Monoclinic Ba2CaSiO from first principles

Ba2CaSiO was modelled from Ca3SiO (Imma) by replacing 66.7% of the Ca by Ba in an ordered pattern.

r2SCAN: meta-GGA DFT (VASP), gave the structure
PBEsol: plane-wave DFT (VASP), relaxed for itself

Computing times, on virtual CPUs of a shared Intel Xeon server
Method | k-points | One run
r2SCAN (VASP) | 5×5×5 | 4.9 min on 8 CPUs
PBEsol (VASP) | 5×5×5 | 6 min on 2 CPUs
HSE06 (VASP) | 3×3×3 | 6.9 min on 16 CPUs
One run is the wall time to compute the 10-atom cell from scratch, at fixed geometry with those k-points, plus any analysis of its bands, orbitals and charges, which differs between methods.

The thermal expansion is from quasi-harmonic theory to first order, for the perfect crystal. Against 74 measured crystals, r2SCAN's mean coefficient was typically 10% off, and one time in ten 30% or more. PBEsol's was no worse, at 9% and 21%. The phonons were computed in supercells, with k-meshes of their own. The learned potential's expansion is only a rough guide: typically 10% off PBEsol's, and at times a third or more. The heat capacity is that of harmonic phonons and any free electrons at the static lattice, with the work of expansion. Against 65 measured crystals, the heat capacity in r2SCAN or PBEsol was typically 1.5% off, and one time in ten 5% or more.

data_Ba2CaSiO
_symmetry_space_group_name_H-M 'C2/m'
_symmetry_Int_Tables_number 12
_cell_length_a 9.676
_cell_length_b 10.636
_cell_length_c 7.226
_cell_angle_alpha 90
_cell_angle_beta 131.76
_cell_angle_gamma 90
loop_
_atom_site_label
_atom_site_fract_x
_atom_site_fract_y
_atom_site_fract_z
O1 0.25 0.25 0
Si1 0.2814 0 0.5607
Ba1 0.2272 0 0.0511
Ca1 0 0.3108 0
Ba2 0 0.2276 0.5

Property | Method and value
Formation energy (eV/atom) | r2SCAN gives −1.419, PBEsol gives −1.323
Volume per atom (Å³) | r2SCAN gives 27.74, PBEsol gives 26.64
Mean linear thermal expansion coefficient at 300 K (10⁻⁶/K) | r2SCAN gives 14.5, PBEsol gives 14.5
Heat capacity at constant pressure at 300 K (J/(K·mol of atoms)) | r2SCAN gives 24.1, PBEsol gives 24.1

It has no band gap in r2SCAN. The machine-learned potential PET-OMAD-S disagrees on the mean linear thermal expansion coefficient at 300 K, giving 26.3 × 10⁻⁶/K. HLE16 in the program VASP disagrees on the band gap, giving 0.29 eV.

At 0 K, r2SCAN finds no imaginary vibration at the zone centre. Its r2SCAN energy of mixing from Ca3SiO and Ba3SiO in the Imma structure is +72 meV/atom.